Crystal record: Nb3CoAl3Ga2 (P-62m)

Nb3CoAl3Ga2 was derived from Nb3CoAl3Si2 (P-62m) by replacing Si by Ga.

The geometry is from r2SCAN (500 eV cutoff) under symmetry constraints. Values from the hybrid HSE06 and PBEsol follow a separate relaxation.

Computing times, on virtual CPUs of a shared AMD EPYC server
Method | k-points | One run
r2SCAN | 5×5×9 | 86 s on 1 CPU
PBEsol | 5×5×9 | 57 s on 1 CPU
HSE12 | 5×5×9 | 2.4 min on 8 CPUs
HSE06 | 5×5×9 | 1.7 min on 8 CPUs
PBEsol+DMFT (w2dynamics) | 12×8×8 | not given
One run is the wall time to compute the 9-atom cell from scratch, at fixed geometry with those k-points, plus any analysis of its bands, orbitals and charges, which differs between methods. DMFT's k-points and times are for primitive cells, which can have fewer atoms, and one run covers its bands and all the iterations of its loop.

r2SCAN tends to overstate a metal's moments. HSE06 tends to make a metal's bands too wide and its moments too large, so a GGA is often nearer to measurement. Bulk Nb3CoAl3Ga2 was computed with parallel spins. At its relaxed geometry under PBEsol, one antiparallel start ends within 15 meV per magnetic atom, so the true order is left open. That test may not hold for r2SCAN, which finds much larger moments.

The crystal is hexagonal (P-62m). Its primitive cell in JSON:
{"lattice_angstrom": [[6.5802, 0.0, 0.0], [-3.2901, 5.6987, 0.0], [0.0, 0.0, 3.6858]], "species": ["Al", "Al", "Al", "Ga", "Ga", "Co", "Nb", "Nb", "Nb"], "fractional": [[0.7541, 0.0, 0.5], [0.2459, 0.2459, 0.5], [0.0, 0.7541, 0.5], [0.3333, 0.6667, 0.5], [0.6667, 0.3333, 0.5], [0.0, 0.0, 0.0], [0.3889, 0.0, 0.0], [0.6111, 0.6111, 0.0], [0.0, 0.3889, 0.0]]}

Formation energy (eV/atom): r2SCAN gives −0.387, HSE06 gives −0.377, PBEsol gives −0.369
Spin moment per atom (μB): r2SCAN gives 0.21, HSE06 gives 0.16, PBEsol gives 0.10
Volume per atom (Å³): r2SCAN gives 15.36, HSE06 gives 15.41, PBEsol gives 15.11
Bulk modulus (GPa): PBEsol gives 157

It has no band gap in r2SCAN, and the states at the Fermi level are mainly Nb d. It has none in HSE06 either. Dynamical mean-field theory (PBEsol+DMFT in w2dynamics; U = 7.3 eV and J = 0.88 eV on Co d; U = 3 eV and J = 0.48 eV on Nb d) describes the paramagnet at 600 K. Such results depend on U and J. The paramagnet is a Fermi liquid. It has a mass enhancement of 1.3 and no large unscreened d moment.

At 0 K, PBEsol finds no imaginary vibration at the zone centre.